Relaxed structures: NbVO5

Biaxial strain was applied to NbVO5 in the (001) plane. Positive strain is tensile. Indices refer to the conventional cell of the ordered crystal (Cm). The atoms and the rest of the lattice relaxed, so that the only stress is the imposed one.

NbVO5 (Cm), -1.2% biaxial strain in the (001) plane, relaxed in r2SCAN:
{"group": "Cm", "cell": {"a": 12.13, "b": 3.659, "c": 4.097, "beta": 90.78}, "sites": [["Nb", "2a", 0.147, 0, 0.0882], ["O", "2a", 0.145, 0, 0.517], ["O", "2a", 0.1901, 0.5, 0.0001], ["O", "2a", 0.3221, 0, 0.9904], ["O", "2a", 0.3511, 0.5, 0.5091], ["O", "2a", 0.4922, 0.5, 0.0004], ["V", "2a", 0.3524, 0.5, 0.8948]]}

NbVO5 (Cm), -2.4% biaxial strain in the (001) plane, relaxed in r2SCAN:
{"group": "Cm", "cell": {"a": 11.982, "b": 3.614, "c": 4.174, "beta": 90.79}, "sites": [["Nb", "2a", 0.3532, 0.5, 0.9003], ["O", "2a", 0.0079, 0, 0.9994], ["O", "2a", 0.148, 0, 0.4915], ["O", "2a", 0.1774, 0.5, 0.0113], ["O", "2a", 0.3104, 0, 0.0027], ["O", "2a", 0.3551, 0.5, 0.4815], ["V", "2a", 0.148, 0, 0.1134]]}

NbVO5 (Cm), -3.6% biaxial strain in the (001) plane, relaxed in r2SCAN:
{"group": "Cm", "cell": {"a": 11.835, "b": 3.57, "c": 4.277, "beta": 90.84}, "sites": [["Nb", "2a", 0.3532, 0.5, 0.8888], ["O", "2a", 0.008, 0, 0.9988], ["O", "2a", 0.1467, 0, 0.49], ["O", "2a", 0.1771, 0.5, 0.0125], ["O", "2a", 0.3114, 0, 0.0065], ["O", "2a", 0.3553, 0.5, 0.4819], ["V", "2a", 0.1484, 0, 0.1214]]}

NbVO5 (Cm), -3.6% biaxial strain in the (001) plane, other dimensions held, relaxed in r2SCAN:
{"group": "Cm", "cell": {"a": 11.835, "b": 3.57, "c": 4.037, "beta": 90.74}, "sites": [["Nb", "2a", 0.1468, 0, 0.1014], ["O", "2a", 0.1444, 0, 0.5357], ["O", "2a", 0.1896, 0.5, 0.9953], ["O", "2a", 0.324, 0, 0.9897], ["O", "2a", 0.3513, 0.5, 0.4921], ["O", "2a", 0.4921, 0.5, 0.0021], ["V", "2a", 0.3518, 0.5, 0.8836]]}
